Computed properties of Cu2InO4 (I41/a)

The starting structure is a calculated one, made by putting other elements into a structure from the Materials Project or the Crystallography Open Database and relaxing it with the learned potential PET-OMat.

How was it computed?
We optimised the atoms and lattice with plane-wave r2SCAN in VASP, keeping the symmetry. For comparison we relaxed it with PBEsol (VASP) and the machine-learned potential MACE-MPA-0.

Computing times, on virtual CPUs of a shared Intel Xeon server
Method | k-points | One run
r2SCAN (VASP) | 7×7×7 | not given
r2SCAN (GPAW) | 7×7×7 | 22 min on 8 CPUs
PBEsol (VASP) | 7×7×7 | not given
TASK (VASP) | 7×7×7 | not given
MACE-MPA-0 | n/a | under 1 s on 1 CPU
One run is the wall time to compute the 14-atom cell from scratch, at fixed geometry with those k-points, plus any analysis of its bands, orbitals and charges, which differs between methods.

r2SCAN tends to overstate a metal's moments. r2SCAN often misses the gap of magnetic compounds like this one. The density of states is a broadened average over interpolated bands, and can be 20% or more from the value at the Fermi level itself. The spins were started parallel, and another order may lie lower. A review of the runs doubts the density of states, as the average over energy may be far from the value at the Fermi level itself, and can even change the other way.

Where are the atoms?
The crystal is tetragonal, I41/a (No. 88, origin choice 1), with a = 5.507 Å, c = 9.549 Å. Its sites are O 16f (0.299, 0.345, 0.200); Cu 8c (0, 1/4, 0.125); In 4b (0, 0, 1/2).

What does the calculation predict?
Property | r2SCAN | PBEsol | MACE-MPA-0
Formation energy (eV/atom) | −1.121 | n/a | −1.048
Spin moment per atom (μB) | 0.14 | 0.04 | n/a
Volume per atom (Å³) | 10.34 | n/a | 10.80
Bulk modulus (GPa) | n/a | n/a | 136
Density of states within 0.4 eV of E_F (states/eV per atom) | 0.27 | 0.47 | n/a

It has no band gap in r2SCAN, and the states at the Fermi level are mainly O p and Cu d. The hybrid HSE06 in the program VASP has no result, as it failed a test of convergence.

What is known of its stability?
At 0 K, MACE-MPA-0 finds no imaginary vibration at the zone centre.